Computed properties of InB3AsBi3 (Amm2)

This crystal was derived from InAl3AsSb3 (Amm2; itself made from AlSb by substitution) by replacing Sb by Bi, then replacing Al by B.

r2SCAN: meta-GGA DFT (our DFT code), gave the structure
HSE06: hybrid DFT (our DFT code), relaxed for itself
PBEsol: plane-wave DFT (our DFT code), relaxed for itself
MACE-MPA-0: machine-learned potential, relaxed for itself

Computing times, on virtual CPUs of a shared AMD EPYC server
Method | k-points | One run
r2SCAN (our DFT code) | 6×4×4 | 52 s on 1 CPU
PBEsol (our DFT code) | 6×4×4 | 27 s on 1 CPU
LAK (VASP) | 6×4×4 | not given
HISS (our DFT code) | 4×2×2 | 57 s on 1 CPU
HSE06 (our DFT code) | 4×2×2 | 46 s on 1 CPU
MACE-MPA-0 | n/a | under 1 s on 1 CPU
One run is the wall time to compute the 8-atom cell from scratch, at fixed geometry with those k-points, plus any analysis of its bands, orbitals and charges, which differs between methods. Semilocal runs correct the energies, forces and stresses of HISS (our DFT code) and HSE06 (our DFT code) for a coarse k-mesh, and a single run's time leaves them out.

Spin-orbit coupling is left out of the properties listed below, though the crystal holds Bi. The HSE06 k-mesh is coarse, which can put its gap about 0.1 eV off.

Property | Method and value
Band gap (eV) | r2SCAN gives 0.00, HSE06 gives 0.16, PBEsol gives 0.00
Formation energy (eV/atom) | r2SCAN gives 0.566, HSE06 gives 0.591, PBEsol gives 0.623, MACE-MPA-0 gives 0.558
Volume per atom (Å³) | r2SCAN gives 22.87, HSE06 gives 22.45, PBEsol gives 22.41, MACE-MPA-0 gives 22.76
Bulk modulus (GPa) | PBEsol gives 67, MACE-MPA-0 gives 55
Shear modulus (GPa) | PBEsol gives 36, MACE-MPA-0 gives 22
Debye temperature from elasticity (K) | PBEsol gives 251, MACE-MPA-0 gives 197

It has no band gap in r2SCAN.

At 0 K, r2SCAN finds no imaginary vibration at the zone centre. In r2SCAN it is unstable against its elements.

The crystal is orthorhombic (Amm2). Its primitive cell in POSCAR format:
InB3AsBi3
1.0
3.9792 0 0
0 4.0039 5.7429
0 -4.0039 5.7429
B As In Bi
3 1 1 3
Direct
0.5 0.4704 0.0197
0 0.496 0.496
0.5 0.0197 0.4704
0.5 0.1523 0.1523
0 0.0132 0.0132
0 0.5918 0.1356
0 0.1356 0.5918
0.5 0.621 0.621